Relaxed structures: Bi2Ti2O7

Films of Bi2Ti2O7 with (110) faces were cut to different thicknesses. Each has the bulk's composition, and bare surfaces. Indices refer to the conventional cell of the ordered crystal (C2/m). The in-plane lattice was held at the bulk's, and all atoms relaxed.

Bi2Ti2O7 (C2/m), relaxed in HSE06:
{"group": "C2/m", "cell": {"a": 7.511, "b": 8.697, "c": 5.149, "beta": 97.48}, "sites": [["Bi", "4g", 0, 0.2972, 0], ["O", "2c", 0, 0, 0.5], ["O", "4i", 0.1084, 0.5, 0.2372], ["O", "8j", 0.2316, 0.336, 0.7497], ["Ti", "4i", 0.2361, 0, 0.4453]]}

Bi2Ti2O7 (C2/m), relaxed in PBEsol:
{"group": "C2/m", "cell": {"a": 7.515, "b": 8.405, "c": 5.172, "beta": 96.77}, "sites": [["Bi", "4g", 0, 0.2885, 0], ["O", "2c", 0, 0, 0.5], ["O", "4i", 0.1062, 0.5, 0.2353], ["O", "8j", 0.2304, 0.33, 0.746], ["Ti", "4i", 0.2387, 0, 0.4526]]}

Bi2Ti2O7 (C2/m), relaxed in r2SCAN+D3(BJ) (doubtful: it relaxed to a cell whose proportions differ from the given one's by over 8%):
{"group": "C2/m", "cell": {"a": 7.625, "b": 7.837, "c": 5.177, "beta": 95.41}, "sites": [["Bi", "4g", 0, 0.2753, 0], ["O", "2c", 0, 0, 0.5], ["O", "4i", 0.1058, 0.5, 0.2235], ["O", "8j", 0.2223, 0.3221, 0.7365], ["Ti", "4i", 0.2406, 0, 0.4684]]}

The (110) surface of Bi2Ti2O7 (C2/m), 5.6 Å film, relaxed in HSE06:
11
Lattice="5.1471 -0.0214 0 -0.4642 5.7303 0 0 0 17.9059" pbc="T T F"
O 1.345 3.565 6.603
O 3.805 0.177 6.821
Bi 0.055 1.662 7.443
Ti 2.542 4.409 7.493
O 3.746 3.05 8.221
O 1.671 5.043 8.953
O 0.061 1.306 9.685
Ti 0.801 5.678 10.413
Bi 3.752 2.694 10.463
O 0.002 4.18 11.085
O 2.462 0.791 11.303

The (110) surface of Bi2Ti2O7 (C2/m), 5.6 Å film, relaxed in PBEsol:
11
Lattice="5.1721 -0.0001 0 -0.443 5.6199 0 0 0 17.9059" pbc="T T F"
O 3.732 0.099 6.739
O 1.224 3.372 6.651
Bi 0.059 1.564 7.435
Ti 2.504 4.272 7.472
O 3.73 2.963 8.186
O 1.7 4.955 8.953
O 0.114 1.326 9.72
Ti 1.34 0.018 10.434
Bi 3.784 2.725 10.471
O 0.112 4.191 11.167
O 2.619 0.918 11.255

The (110) surface of Bi2Ti2O7 (C2/m), 5.6 Å film, relaxed in r2SCAN:
11
Lattice="5.182 0.0142 0 -0.4283 5.5745 0 0 0 17.9059" pbc="T T F"
O 1.246 3.389 6.631
O 3.736 0.162 6.746
Bi 0.08 1.554 7.434
Ti 2.527 4.267 7.458
O 3.769 2.965 8.176
O 1.717 4.92 8.953
O 0.094 1.301 9.73
Ti 0.907 5.573 10.448
Bi 3.783 2.712 10.472
O 0.127 4.105 11.16
O 2.616 0.878 11.275

The (110) surface of Bi2Ti2O7 (C2/m), 5.6 Å film, relaxed in r2SCAN+D3(BJ):
11
Lattice="5.1772 0.0419 0 -0.3976 5.4559 0 0 0 17.9059" pbc="T T F"
O 1.217 3.3 6.63
O 3.691 0.181 6.711
Bi 0.097 1.482 7.434
Ti 2.521 4.18 7.438
O 3.775 2.914 8.16
O 1.742 4.827 8.953
O 0.108 1.284 9.746
Ti 1.361 0.018 10.468
Bi 3.785 2.716 10.472
O 0.191 4.017 11.195
O 2.665 0.898 11.276

The (110) surface of Bi2Ti2O7 (C2/m), 11.2 Å film, relaxed in HSE06:
22
Lattice="5.1471 -0.0214 0 -0.4642 5.7303 0 0 0 23.4865" pbc="T T F"
O 1.731 4.421 6.771
O 3.913 1.07 7.166
Bi 0.417 2.578 7.2
Ti 2.929 5.206 7.738
O 4.302 3.964 8.122
O 0.904 2.105 9.271
O 2.144 5.478 9.431
Ti 1.589 0.819 10.413
Bi 4.285 3.354 10.53
O -0.076 5.321 11.105
O 2.892 1.419 11.602
O 0.477 2.261 11.884
O 2.98 4.09 12.381
Bi 4.231 0.305 12.957
Ti 1.78 2.862 13.074
O 0.761 3.932 14.056
O 2.465 1.576 14.215
O 3.75 5.425 15.365
Ti -0.024 4.204 15.748
Bi 2.952 1.102 16.287
O 4.603 2.588 16.321
O 1.173 4.99 16.715

The (110) surface of Bi2Ti2O7 (C2/m), 11.2 Å film, relaxed in PBEsol:
22
Lattice="5.1721 -0.0001 0 -0.443 5.6199 0 0 0 23.4865" pbc="T T F"
O 1.758 4.341 6.782
O 3.873 1.137 7.2
Bi 0.475 2.525 7.205
Ti 2.961 5.141 7.77
O 4.386 3.964 8.125
O 0.942 2.066 9.284
O 2.22 5.321 9.487
Ti 1.612 0.798 10.45
Bi 4.272 3.297 10.494
O -0.043 5.199 11.134
O 2.922 1.441 11.617
O 0.479 2.183 11.87
O 3.001 4.045 12.352
Bi 4.3 0.327 12.993
Ti 1.789 2.827 13.036
O 0.738 3.923 14
O 2.459 1.559 14.203
O 3.743 5.28 15.361
Ti -0.004 4.103 15.716
Bi 2.926 1.099 16.282
O 4.699 2.487 16.286
O 1.2 4.903 16.705

The (110) surface of Bi2Ti2O7 (C2/m), 11.2 Å film, relaxed in r2SCAN:
22
Lattice="5.182 0.0142 0 -0.4283 5.5745 0 0 0 23.4865" pbc="T T F"
O 1.866 4.344 6.787
Bi 0.543 2.546 7.195
O 3.895 1.231 7.293
Ti 3.043 5.154 7.797
O 4.517 4.028 8.129
O 1.027 2.039 9.246
O 2.293 5.233 9.527
Ti 1.642 0.78 10.445
Bi 4.275 3.297 10.481
O -0.045 5.161 11.118
O 2.923 1.406 11.65
O 0.494 2.199 11.837
O 3.033 4.018 12.368
Bi 4.324 0.323 13.006
Ti 1.775 2.825 13.041
O 0.696 3.947 13.96
O 2.39 1.566 14.241
O 3.654 5.166 15.358
Ti -0.054 4.025 15.69
O 4.704 2.388 16.194
Bi 2.874 1.059 16.291
O 1.123 4.836 16.699

The (110) surface of Bi2Ti2O7 (C2/m), 11.2 Å film, relaxed in r2SCAN+D3(BJ):
22
Lattice="5.1772 0.0419 0 -0.3976 5.4559 0 0 0 23.4865" pbc="T T F"
O 1.934 4.302 6.795
Bi 0.613 2.525 7.205
O 3.878 1.332 7.362
Ti 3.096 5.117 7.826
O 4.612 4.057 8.14
O 1.081 2.004 9.244
O 2.372 5.094 9.567
Ti 1.658 0.763 10.469
Bi 4.253 3.254 10.451
O -0.011 5.037 11.126
O 2.931 1.398 11.67
O 0.502 2.15 11.817
O 3.046 3.967 12.361
Bi 4.358 0.336 13.036
Ti 1.776 2.785 13.017
O 0.664 3.91 13.92
O 2.352 1.545 14.243
O 3.601 4.989 15.347
Ti -0.061 3.887 15.661
O 4.733 2.259 16.124
Bi 2.82 1.024 16.282
O 1.102 4.702 16.692

The (110) surface of Bi2Ti2O7 (C2/m), 16.7 Å film, relaxed in HSE06:
33
Lattice="5.1471 -0.0214 0 -0.4642 5.7303 0 0 0 29.0671" pbc="T T F"
O 1.9 3.988 6.538
Bi 0.578 2.15 6.946
O 4.083 0.615 6.97
Ti 3.132 4.735 7.487
O 4.496 3.532 7.898
O 1.326 1.568 8.864
O 2.506 4.855 9.317
Ti 1.912 0.44 10.08
Bi 4.076 3.563 10.466
O 0.017 5.42 10.942
O 2.988 1.401 11.193
O 2.74 4.205 12.073
O 0.241 2.563 12.32
Bi 4.278 0.741 12.808
Ti 1.73 3.222 13.188
O 2.783 1.959 13.921
O 1.233 4.367 14.534
O 0.148 1.045 15.146
Ti 0.737 5.512 15.879
Bi 3.8 2.242 16.259
O 2.69 0.441 16.747
O -0.273 4.53 16.994
O -0.057 1.603 17.875
O 2.45 3.315 18.125
Bi 3.538 5.15 18.601
Ti 1.019 2.564 18.987
O -0.039 3.879 19.75
O 1.605 1.436 20.203
O 3.118 5.181 21.169
Ti 4.482 3.978 21.58
Bi 2.353 0.854 22.121
O 3.995 2.368 22.097
O 0.567 4.746 22.529

The (110) surface of Bi2Ti2O7 (C2/m), 16.7 Å film, relaxed in PBEsol:
33
Lattice="5.1721 -0.0001 0 -0.443 5.6199 0 0 0 29.0671" pbc="T T F"
O 1.92 3.94 6.59
O 4.01 0.739 7.056
Bi 0.609 2.136 7.051
Ti 3.132 4.722 7.57
O 4.558 3.593 7.973
O 1.256 1.604 9.033
O 2.48 4.77 9.377
Ti 1.878 0.424 10.2
Bi 4.112 3.409 10.5
O 0.007 5.274 11.064
O 2.971 1.401 11.294
O 2.749 4.136 12.104
O 0.227 2.473 12.306
Bi 4.312 0.629 12.876
Ti 1.727 3.117 13.192
O 2.776 1.879 13.989
O 1.257 4.289 14.534
O 0.182 1.08 15.078
Ti 0.788 5.462 15.875
Bi 3.817 2.33 16.191
O 2.731 0.486 16.762
O -0.234 4.443 16.963
O -0.013 1.558 17.773
O 2.508 3.305 18.003
Bi 3.575 5.17 18.567
Ti 1.08 2.535 18.868
O 0.034 3.809 19.69
O 1.702 1.355 20.034
O 3.128 4.986 21.094
Ti 4.555 3.856 21.497
Bi 2.349 0.823 22.016
O 4.12 2.22 22.011
O 0.595 4.639 22.477

The (110) surface of Bi2Ti2O7 (C2/m), 16.7 Å film, relaxed in r2SCAN:
33
Lattice="5.182 0.0142 0 -0.4283 5.5745 0 0 0 29.0671" pbc="T T F"
O 1.974 3.931 6.567
Bi 0.642 2.126 7.047
O 4.006 0.807 7.099
Ti 3.172 4.717 7.556
O 4.63 3.622 7.95
O 1.264 1.579 9.036
O 2.483 4.692 9.358
Ti 1.83 0.355 10.197
Bi 4.062 3.32 10.477
O -0.058 5.152 11.012
O 2.906 1.285 11.34
O 2.684 4.011 12.069
O 0.165 2.382 12.335
Bi 4.267 0.566 12.9
Ti 1.682 3.03 13.205
O 2.767 1.816 14.005
O 1.272 4.259 14.534
O 0.204 1.128 15.062
Ti 0.861 5.488 15.862
Bi 3.886 2.393 16.167
O 2.807 0.562 16.733
O -0.141 4.507 16.998
O 0.065 1.659 17.727
O 2.602 3.367 18.055
Bi 3.663 5.212 18.59
Ti 1.142 2.589 18.871
O 0.061 3.827 19.709
O 1.708 1.365 20.031
O 3.096 4.911 21.117
Ti 4.553 3.816 21.511
Bi 2.33 0.818 22.02
O 4.147 2.151 21.968
O 0.57 4.588 22.501

The (110) surface of Bi2Ti2O7 (C2/m), 16.7 Å film, relaxed in r2SCAN+D3(BJ):
33
Lattice="5.1772 0.0419 0 -0.3976 5.4559 0 0 0 29.0671" pbc="T T F"
O 1.966 3.824 6.658
Bi 0.621 2.05 7.192
O 3.892 0.866 7.267
Ti 3.132 4.632 7.674
O 4.639 3.615 8.063
O 1.159 1.516 9.215
O 2.395 4.516 9.442
Ti 1.697 0.228 10.327
Bi 3.969 3.077 10.545
O -0.175 4.886 11.097
O 2.779 1.108 11.503
O 2.584 3.769 12.136
O 0.067 2.185 12.356
Bi 4.188 0.383 12.993
Ti 1.58 2.809 13.288
O 2.722 1.65 14.121
O 1.294 4.177 14.534
O 0.263 1.249 14.946
Ti 1.405 0.089 15.779
Bi 3.974 2.557 16.074
O 2.918 0.714 16.711
O 0.003 4.586 16.931
O 0.206 1.791 17.564
O 2.762 3.469 17.971
Bi 3.795 5.32 18.522
Ti 1.287 2.67 18.74
O 0.192 3.839 19.625
O 1.826 1.382 19.852
O 3.125 4.781 21.004
Ti 4.632 3.765 21.393
O 4.27 2.075 21.801
Bi 2.364 0.848 21.876
O 0.621 4.531 22.409
